Relaxed structures: Pb2ZrTiO6

In Pb2ZrTiO6, every Ti atom was replaced by Sn or Hf. Each began in the structure of Pb2ZrTiO6, and the atoms and the lattice relaxed within its symmetry.

Pb2ZrHfO6 (Pmm2), unstable to distortion according to a learned potential, relaxed in PBEsol (VASP):
{"group": "Pmm2", "cell": {"a": 4.107, "b": 8.219, "c": 4.21}, "sites": [["Hf", "1d", 0.5, 0.5, 0.5028], ["O", "1a", 0, 0, 0.5746], ["O", "1b", 0, 0.5, 0.5663], ["O", "1c", 0.5, 0, 0.031], ["O", "1d", 0.5, 0.5, 0.0317], ["O", "2h", 0.5, 0.2518, 0.5702], ["Pb", "2g", 0, 0.2514, 0.9332], ["Zr", "1c", 0.5, 0, 0.5008]]}
